Crystal record: Pd3CuZn (Cmcm)

The starting structure is a calculated one from the Alexandria database (agm005753732).

How was it computed?
r2SCAN: meta-GGA DFT (our DFT code), gave the structure
HSE06: hybrid DFT (our DFT code), at the r2SCAN geometry
PBEsol: plane-wave DFT (our DFT code), relaxed for itself
PET-OMat-S: machine-learned potential, relaxed for itself

Computing times, on virtual CPUs of a shared AMD EPYC server
Method | k-points | One run
r2SCAN (our DFT code) | 8×8×8 | 1.9 min on 1 CPU
r2SCAN (VASP) | 8×8×8 | not given
PBEsol (our DFT code) | 8×8×8 | 83 s on 1 CPU
r2SCAN+SOC (our DFT code) | 8×8×8 | 82 s on 4 CPUs
HSE12s (our DFT code) | 8×8×8 | 51 s on 16 CPUs
HSE06 (our DFT code) | 8×8×8 | 51 s on 16 CPUs
PET-OMat-S | n/a | under 1 s on 1 CPU
PBEsol+DMFT (w2dynamics) | 8×8×8 | not given
One run is the wall time to compute the 10-atom cell from scratch, at fixed geometry with those k-points, plus any analysis of its bands, orbitals and charges, which differs between methods. DMFT's k-points and times are for primitive cells, which can have fewer atoms, and one run covers its bands and all the iterations of its loop.

HSE06 tends to make a metal's bands too wide and its moments too large, so a GGA is often nearer to measurement. The density of states is a broadened average over interpolated bands, and can be 20% or more from the value at the Fermi level itself.

Where are the atoms?
The crystal is orthorhombic, Cmcm (No. 63), with a = 4.097 Å, b = 16.478 Å, c = 4.100 Å. Its sites are Cu 4c (0, 0.3477, 1/4); Zn 4c (0, 0.1526, 1/4); Pd 4c (0, 0.0578, 3/4), 4c (0, 0.2499, 3/4), 4c (0, 0.5576, 1/4).

What does the calculation predict?
Property | r2SCAN | HSE06 | PBEsol | PET-OMat-S
Formation energy (eV/atom) | −0.343 | n/a | −0.317 | −0.329
Volume per atom (Å³) | 13.84 | n/a | 13.57 | 14.28
Bulk modulus (GPa) | n/a | n/a | 181 | 148
Density of states at E_F (states/eV per atom) | 0.38 | 0.27 | 0.47 | n/a
Shear modulus (GPa) | n/a | n/a | 55 | 45
Debye temperature from elasticity (K) | n/a | n/a | 314 | 286
Highest phonon at Γ (cm⁻¹) | n/a | n/a | 236 | 219

It has no band gap in r2SCAN. It has none in HSE12s or HSE06 either. With 10×11×10 k-points in place of 8×8×8, r2SCAN gives a density of states at E_F of 0.33 states/eV per atom. Dynamical mean-field theory (PBEsol+DMFT in w2dynamics; U = 5.1 eV and J = 0.7 eV on Pd d) describes the paramagnet at 600 K. Such results depend on U and J. The paramagnet is a Fermi liquid. It has a mass enhancement of 1.0 and no large unscreened d moment.

What is known of its stability?
At 0 K, PBEsol finds no imaginary vibration at the zone centre.